Relaxed structures: Sr3SiO5

In Sr3SiO5, one Sr atom in 12 (6-fold site) was replaced by Ca, In or Bi. All runs used one cell of 36 atoms, in which the atoms and the lattice relaxed.

Sr3SiO5 (P4/ncc), relaxed in vdW-DF3-opt1 (Quantum ESPRESSO):
{"group": "P4/ncc", "origin": 2, "cell": {"a": 6.891, "c": 10.794}, "sites": [["O", "4c", 0.25, 0.25, 0.221], ["O", "16g", 0.0909, 0.6474, 0.5929], ["Si", "4b", 0.25, 0.75, 0], ["Sr", "4c", 0.25, 0.25, 0.4928], ["Sr", "8f", 0.0636, 0.5636, 0.25]]}

Ca substituting for Sr (6-fold site) in Sr3SiO5 (P4/ncc), 1 in 12, relaxed in HSE06 (our DFT code):
36
Lattice="6.9933 0.0025 0.0061 0.0025 6.9933 0.0061 0.0094 0.0094 10.6862" pbc="T T T"
Si 3.458 3.46 0.027
Si 6.97 6.953 0.034
Sr 3.482 6.9 0.15
O 2.821 2.212 0.854
O 5.852 0.658 0.997
O 1.124 6.363 1.033
O 3.961 4.521 1.169
O 0.051 3.546 2.319
Sr 1.357 1.377 2.669
Sr 4.806 2.195 2.678
Ca 2.045 4.956 2.678
Sr 5.623 5.643 2.686
O 3.454 6.949 3.037
O 2.48 3.039 4.186
O 0.638 5.877 4.323
O 6.343 1.148 4.358
O 4.788 4.179 4.501
Sr 0.101 3.519 5.205
Si 0.047 0.031 5.322
Si 3.541 3.543 5.328
Sr 3.559 6.966 5.469
O 1.237 0.693 6.217
O 4.049 2.334 6.302
O 2.854 4.637 6.33
O 5.977 6.416 6.412
O 0.011 3.496 7.657
Sr 5.613 1.397 8.021
Sr 2.151 2.149 8.016
Sr 4.861 4.859 8.026
Sr 1.331 5.679 8.021
O 3.514 6.999 8.385
O 0.594 1.033 9.63
O 4.676 2.961 9.74
O 2.373 4.156 9.711
O 6.317 5.772 9.824
Sr 0.044 3.451 10.573

Ca substituting for Sr (6-fold site) in Sr3SiO5 (P4/ncc), 1 in 12, relaxed in PBEsol (our DFT code):
36
Lattice="6.8955 -0.0027 0.0054 -0.0027 6.8955 0.0054 0.0083 0.0083 10.6894" pbc="T T T"
Si 3.403 3.407 0.027
Si 6.867 6.848 0.032
Sr 3.431 6.795 0.116
O 2.701 2.181 0.849
O 5.796 0.718 1.006
O 1.096 6.212 1.04
O 3.953 4.438 1.188
O 0.046 3.497 2.353
Sr 1.304 1.325 2.672
Sr 4.707 2.19 2.678
Ca 2.039 4.857 2.678
Sr 5.572 5.593 2.684
O 3.4 6.851 3.003
O 2.459 2.944 4.168
O 6.179 1.101 4.35
O 0.685 5.801 4.316
O 4.716 4.196 4.506
Sr 0.102 3.466 5.239
Si 0.049 0.03 5.324
Si 3.49 3.494 5.328
Sr 3.513 6.865 5.437
O 1.217 0.762 6.21
O 4.053 2.31 6.315
O 2.74 4.556 6.336
O 5.915 6.265 6.436
O 0.008 3.448 7.694
Sr 5.562 1.343 8.023
Sr 2.15 2.148 8.019
Sr 4.757 4.755 8.026
Sr 1.278 5.627 8.023
O 3.458 6.898 8.351
O 0.64 0.99 9.609
O 4.595 2.852 9.73
O 2.35 4.165 9.709
O 6.143 5.688 9.835
Sr 0.04 3.392 10.608

Ca substituting for Sr (6-fold site) in Sr3SiO5 (P4/ncc), 1 in 12, relaxed in r2SCAN (our DFT code):
36
Lattice="6.9324 -0.003 0.0061 -0.003 6.9324 0.0061 0.0093 0.0093 10.7201" pbc="T T T"
Si 3.418 3.426 0.028
Si 6.904 6.882 0.034
Sr 3.447 6.831 0.115
O 2.699 2.211 0.837
O 5.854 0.736 1.001
O 1.084 6.235 1.035
O 3.976 4.442 1.186
O 0.047 3.516 2.383
Sr 1.307 1.329 2.682
Sr 4.729 2.205 2.686
Ca 2.053 4.881 2.686
Sr 5.605 5.627 2.691
O 3.418 6.887 2.989
O 2.492 2.958 4.186
O 0.699 5.85 4.337
O 6.198 1.08 4.372
O 4.723 4.235 4.535
Si 0.052 0.03 5.338
Sr 0.103 3.487 5.257
Si 3.508 3.516 5.344
Sr 3.538 6.902 5.451
O 1.209 0.785 6.207
O 4.084 2.341 6.323
O 2.746 4.561 6.347
O 5.976 6.292 6.454
O 0.008 3.465 7.741
Sr 5.596 1.347 8.046
Sr 2.167 2.164 8.042
Sr 1.282 5.661 8.046
Sr 4.78 4.776 8.05
O 3.478 6.935 8.352
O 0.652 0.967 9.639
O 2.383 4.198 9.745
O 4.602 2.86 9.769
O 6.159 5.734 9.885
Sr 0.041 3.406 10.641

Ca substituting for Sr (6-fold site) in Sr3SiO5 (P4/ncc), 1 in 12, relaxed in vdW-DF3-opt1 (Quantum ESPRESSO):
36
Lattice="6.8733 -0.0056 0.006 -0.0056 6.8733 0.006 0.0091 0.0091 10.7246" pbc="T T T"
Si 3.387 3.395 0.029
Si 6.843 6.821 0.032
Sr 3.417 6.772 0.1
O 2.643 2.187 0.847
O 5.805 0.757 1.009
O 1.078 6.155 1.042
O 3.964 4.407 1.196
O 0.043 3.485 2.389
Sr 1.282 1.304 2.685
Sr 4.678 2.195 2.687
Ca 2.047 4.825 2.687
Sr 5.569 5.591 2.69
O 3.387 6.829 2.985
O 2.465 2.908 4.178
O 0.718 5.795 4.332
O 6.116 1.067 4.365
O 4.685 4.23 4.527
Si 0.052 0.029 5.342
Sr 0.1 3.456 5.275
Si 3.477 3.486 5.346
Sr 3.507 6.842 5.439
O 1.202 0.809 6.217
O 4.079 2.317 6.335
O 2.693 4.522 6.358
O 5.921 6.21 6.468
O 0.006 3.437 7.75
Sr 5.562 1.32 8.049
Sr 2.161 2.159 8.045
Sr 1.258 5.624 8.049
Sr 4.723 4.72 8.054
O 3.445 6.875 8.348
O 0.671 0.961 9.631
O 2.36 4.189 9.741
O 4.564 2.802 9.764
O 6.072 5.679 9.882
Sr 0.04 3.374 10.66

Ca substituting for Sr (6-fold site) in Sr3SiO5 (P4/ncc), 1 in 12, relaxed in r2SCAN+D3(BJ) (our DFT code):
36
Lattice="6.8747 -0.0056 0.0062 -0.0056 6.8747 0.0062 0.0095 0.0095 10.7028" pbc="T T T"
Si 3.387 3.398 0.028
Si 6.846 6.822 0.034
Sr 3.414 6.778 0.097
O 2.632 2.21 0.84
O 5.829 0.768 1.001
O 1.061 6.144 1.033
O 3.973 4.397 1.183
O 0.043 3.486 2.407
Sr 1.279 1.301 2.681
Sr 4.678 2.196 2.682
Ca 2.052 4.822 2.682
Sr 5.573 5.595 2.683
O 3.388 6.831 2.957
O 2.477 2.901 4.181
O 0.73 5.813 4.331
O 6.106 1.045 4.363
O 4.664 4.242 4.524
Si 0.052 0.028 5.33
Sr 0.096 3.459 5.267
Si 3.476 3.487 5.335
Sr 3.507 6.843 5.424
O 1.183 0.82 6.195
O 4.09 2.333 6.313
O 2.685 4.505 6.34
O 5.941 6.2 6.446
O 0.007 3.436 7.757
Sr 5.569 1.314 8.033
Sr 2.166 2.161 8.029
Sr 4.722 4.717 8.038
Sr 1.258 5.625 8.033
O 3.447 6.877 8.309
O 0.683 0.943 9.62
O 2.379 4.198 9.727
O 4.55 2.793 9.754
O 6.063 5.701 9.872
Sr 0.04 3.377 10.642

In substituting for Sr (6-fold site) in Sr3SiO5 (P4/ncc), 1 in 12, spin-polarized, relaxed in HSE06 (our DFT code):
36
Lattice="7.0324 -0.0728 -0.0368 -0.0728 7.0324 -0.0368 -0.0569 -0.0569 10.7074" pbc="T T T"
Si 6.961 0.002 -0.007
Sr 3.482 6.749 0.072
O 3.071 2.14 0.804
O 4.463 4.402 0.91
O 1.035 6.408 0.906
O 5.811 0.45 1.059
O 0.101 3.698 2.354
Sr 1.356 1.504 2.473
Sr 4.799 2.132 2.64
In 1.81 5.121 2.64
Sr 5.427 5.575 2.807
O 3.233 6.83 2.926
O 6.481 1.12 4.221
O 2.529 2.468 4.37
O 0.523 5.896 4.374
O 4.792 3.86 4.476
Sr 0.183 3.449 5.208
Si 6.929 -0.029 5.287
Si 3.516 3.335 5.337
Sr 3.258 0.03 5.468
O 2.739 4.549 6.125
O 5.569 6.432 6.057
O 0.94 0.586 6.464
O 4.025 2.32 6.512
O -0.018 3.529 7.652
Sr 4.822 4.756 7.787
Sr 5.634 1.24 7.994
Sr 1.323 5.552 7.994
Sr 2.118 2.052 8.201
O 3.345 6.892 8.336
O 4.554 2.849 9.476
O 6.289 5.934 9.524
O 0.442 1.306 9.93
O 2.325 4.135 9.863
Sr 6.844 3.616 10.519
Si 3.539 3.358 10.65

In substituting for Sr (6-fold site) in Sr3SiO5 (P4/ncc), 1 in 12, spin-polarized, relaxed in PBEsol (our DFT code):
36
Lattice="6.9084 -0.0642 -0.0235 -0.0642 6.9084 -0.0235 -0.0352 -0.0352 10.7645" pbc="T T T"
Si 6.851 -0.002 -0.006
Sr 3.417 6.69 0.047
O 2.904 2.132 0.864
O 4.385 4.347 0.937
O 1.014 6.239 0.946
O 5.738 0.581 1.053
O 0.096 3.594 2.391
Sr 1.286 1.398 2.563
Sr 4.671 2.155 2.668
In 1.882 4.945 2.668
Sr 5.428 5.54 2.772
O 3.232 6.73 2.944
O 6.246 1.088 4.283
O 2.48 2.442 4.399
O 0.587 5.813 4.389
O 4.695 3.922 4.471
Si 6.829 -0.024 5.342
Sr 0.137 3.41 5.288
Si 3.467 3.325 5.37
Sr 3.279 0.015 5.48
O 2.656 4.48 6.226
O 5.566 6.24 6.222
O 0.98 0.671 6.454
O 4.06 2.304 6.515
O -0.014 3.476 7.737
Sr 4.702 4.665 7.921
Sr 5.579 1.212 8.05
Sr 1.255 5.537 8.05
Sr 2.127 2.089 8.179
O 3.315 6.806 8.363
O 4.487 2.732 9.585
O 6.12 5.811 9.646
O 0.551 1.225 9.878
O 2.311 4.135 9.874
Sr 6.776 3.513 10.619
Si 3.466 3.324 10.73

In substituting for Sr (6-fold site) in Sr3SiO5 (P4/ncc), 1 in 12, spin-polarized, relaxed in r2SCAN (our DFT code):
36
Lattice="6.9383 -0.0621 -0.0226 -0.0621 6.9383 -0.0226 -0.0338 -0.0338 10.8086" pbc="T T T"
Si 6.88 -0.008 0
Sr 3.425 6.732 0.04
O 2.905 2.169 0.861
O 4.424 4.349 0.916
O 5.778 0.609 1.038
O 0.987 6.252 0.969
O 0.097 3.626 2.43
Sr 1.288 1.418 2.584
Sr 4.682 2.178 2.68
In 1.867 4.992 2.68
Sr 5.442 5.571 2.775
O 3.233 6.762 2.929
O 6.25 1.081 4.321
O 2.51 2.436 4.443
O 0.607 5.873 4.39
O 4.69 3.954 4.498
Sr 0.127 3.434 5.319
Si 6.867 -0.021 5.359
Si 3.483 3.335 5.397
Sr 3.309 0.011 5.5
O 2.657 4.476 6.246
O 5.639 6.24 6.246
O 0.981 0.683 6.459
O 4.102 2.336 6.538
O -0.008 3.486 7.799
Sr 4.719 4.68 7.964
Sr 5.613 1.212 8.084
Sr 1.253 5.572 8.084
Sr 2.145 2.106 8.204
O 3.339 6.834 8.369
O 4.489 2.724 9.63
O 6.142 5.844 9.709
O 0.585 1.186 9.922
O 2.35 4.169 9.921
Sr 6.814 3.517 10.667
Si 3.49 3.342 10.77

In substituting for Sr (6-fold site) in Sr3SiO5 (P4/ncc), 1 in 12, spin-polarized, relaxed in r2SCAN+D3(BJ) (our DFT code):
36
Lattice="6.851 -0.0497 -0.0129 -0.0497 6.851 -0.0129 -0.0182 -0.0182 10.8242" pbc="T T T"
Si 6.804 -0.011 0.007
Sr 3.376 6.705 0.012
O 2.778 2.185 0.887
O 4.386 4.291 0.924
O 5.747 0.719 1.018
O 0.954 6.124 1.01
O 0.097 3.568 2.482
Sr 1.246 1.367 2.641
Sr 4.594 2.198 2.693
In 1.897 4.895 2.693
Sr 5.425 5.546 2.745
O 3.224 6.695 2.904
O 6.073 1.045 4.368
O 0.668 5.838 4.376
O 2.501 2.407 4.462
O 4.607 4.014 4.499
Si 6.803 -0.012 5.379
Si 3.45 3.33 5.412
Sr 0.087 3.416 5.374
Sr 3.333 0.003 5.488
O 2.591 4.418 6.291
O 5.685 6.086 6.333
O 0.994 0.75 6.427
O 4.14 2.354 6.529
O 0.002 3.442 7.876
Sr 4.648 4.619 8.037
Sr 5.578 1.196 8.105
Sr 1.216 5.558 8.105
Sr 2.155 2.126 8.174
O 3.332 6.772 8.335
O 4.42 2.634 9.682
O 6.024 5.78 9.784
O 0.688 1.089 9.878
O 2.356 4.182 9.919
Sr 6.771 3.441 10.722
Si 3.444 3.324 10.799

Bi substituting for Sr (6-fold site) in Sr3SiO5 (P4/ncc), 1 in 12, spin-polarized, relaxed in HSE06 (our DFT code):
36
Lattice="7.0332 -0.1234 -0.0242 -0.1234 7.0332 -0.0242 -0.0374 -0.0374 10.709" pbc="T T T"
Si 6.929 -0.029 -0.024
Si 3.555 3.391 -0.02
Sr 3.368 6.767 0.095
O 2.96 2.174 0.887
O 0.89 6.422 0.947
O 5.77 0.486 1.006
O 4.446 4.346 0.971
O 0.098 3.638 2.414
Sr 1.31 1.326 2.569
Sr 4.797 2.094 2.653
Bi 2.064 4.828 2.653
Sr 5.565 5.581 2.738
O 3.253 6.793 2.892
O 6.405 1.121 4.3
O 2.545 2.445 4.335
O 4.717 3.932 4.419
O 0.469 6.002 4.359
Sr 0.125 3.523 5.211
Si 6.92 -0.038 5.33
Si 3.5 3.336 5.327
Sr 3.298 -0.03 5.452
O 2.692 4.49 6.176
O 5.552 6.386 6.152
O 0.967 0.626 6.457
O 4.065 2.316 6.468
O -0.056 3.561 7.669
Sr 4.762 4.736 7.869
Sr 5.623 1.23 8.008
Sr 1.262 5.592 8.008
Sr 2.117 2.091 8.147
O 3.293 6.91 8.346
O 4.538 2.789 9.547
O 6.228 5.886 9.558
O 2.363 4.161 9.839
O 0.468 1.302 9.863
Sr 6.884 3.556 10.563

Bi substituting for Sr (6-fold site) in Sr3SiO5 (P4/ncc), 1 in 12, spin-polarized, relaxed in PBEsol (our DFT code):
36
Lattice="6.9462 -0.1192 -0.0195 -0.1192 6.9462 -0.0195 -0.0297 -0.0297 10.7056" pbc="T T T"
Si 3.5 3.356 -0.009
Sr 3.327 6.704 0.079
O 2.865 2.156 0.911
O 5.71 0.547 1.012
O 4.423 4.299 0.985
O 0.873 6.289 0.961
O 0.085 3.569 2.44
Sr 1.271 1.279 2.589
Sr 4.721 2.092 2.657
Bi 2.078 4.734 2.657
Sr 5.533 5.541 2.725
O 3.243 6.727 2.874
O 6.265 1.102 4.302
O 2.513 2.389 4.329
O 4.657 3.947 4.402
O 0.523 5.939 4.353
Sr 0.108 3.485 5.235
Si 6.843 -0.033 5.339
Si 3.456 3.313 5.323
Sr 3.28 -0.039 5.433
O 2.618 4.435 6.205
O 5.516 6.252 6.196
O 0.972 0.679 6.451
O 4.068 2.295 6.457
O -0.057 3.519 7.694
Sr 4.677 4.665 7.899
Sr 5.578 1.204 8.01
Sr 1.216 5.566 8.01
Sr 2.118 2.105 8.121
O 3.264 6.839 8.325
O 4.488 2.715 9.562
O 6.104 5.811 9.568
O 0.53 1.267 9.824
O 2.347 4.164 9.815
Sr 6.821 3.502 10.587
Si 6.816 -0.06 10.681

Bi substituting for Sr (6-fold site) in Sr3SiO5 (P4/ncc), 1 in 12, spin-polarized, relaxed in r2SCAN (our DFT code):
36
Lattice="6.9842 -0.1243 -0.0176 -0.1243 6.9842 -0.0176 -0.0267 -0.0267 10.7487" pbc="T T T"
Si 3.525 3.369 -0.011
Sr 3.34 6.747 0.073
O 2.877 2.189 0.914
O 5.756 0.563 1.003
O 4.454 4.304 0.969
O 0.849 6.324 0.963
O 0.09 3.599 2.466
Sr 1.278 1.288 2.607
Sr 4.744 2.103 2.67
Bi 2.081 4.765 2.67
Sr 5.559 5.569 2.733
O 3.248 6.756 2.874
O 6.284 1.091 4.337
O 2.543 2.393 4.37
O 4.658 3.969 4.425
O 0.523 5.998 4.376
Sr 0.099 3.507 5.266
Si 6.881 -0.036 5.362
Si 3.478 3.321 5.35
Sr 3.307 -0.041 5.462
O 2.629 4.433 6.223
O 5.57 6.27 6.222
O 0.961 0.694 6.464
O 4.111 2.326 6.479
O -0.054 3.542 7.756
Sr 4.695 4.687 7.939
Sr 5.616 1.204 8.044
Sr 1.212 5.608 8.044
Sr 2.133 2.124 8.149
O 3.278 6.874 8.332
O 4.494 2.709 9.608
O 6.126 5.859 9.624
O 0.55 1.25 9.866
O 2.387 4.191 9.865
Sr 6.861 3.512 10.626
Si 6.855 -0.061 10.726

Bi substituting for Sr (6-fold site) in Sr3SiO5 (P4/ncc), 1 in 12, spin-polarized, relaxed in r2SCAN+D3(BJ) (our DFT code):
36
Lattice="6.9138 -0.1152 -0.0102 -0.1152 6.9138 -0.0102 -0.0151 -0.0151 10.7424" pbc="T T T"
Si 3.475 3.343 0.001
Sr 3.3 6.732 0.049
O 2.785 2.202 0.941
O 5.726 0.651 0.98
O 4.442 4.25 0.963
O 0.815 6.221 1.009
O 0.085 3.55 2.505
Sr 1.249 1.264 2.643
Sr 4.682 2.11 2.675
Bi 2.078 4.713 2.675
Sr 5.527 5.542 2.708
O 3.241 6.706 2.846
O 0.57 5.976 4.342
O 6.14 1.065 4.37
O 2.541 2.349 4.388
O 4.589 4.006 4.41
Sr 0.059 3.491 5.302
Sr 3.329 -0.042 5.447
Si 6.832 -0.031 5.364
Si 3.449 3.316 5.35
O 2.572 4.39 6.236
O 5.61 6.132 6.273
O 0.973 0.743 6.429
O 4.147 2.357 6.472
O -0.04 3.501 7.813
Sr 5.588 1.188 8.047
Sr 4.635 4.634 7.98
Sr 1.18 5.596 8.047
Sr 2.142 2.141 8.113
O 3.275 6.816 8.28
O 4.419 2.629 9.621
O 6.033 5.802 9.664
O 0.644 1.166 9.82
O 2.386 4.204 9.857
Sr 6.818 3.447 10.646
Si 6.807 -0.056 10.729
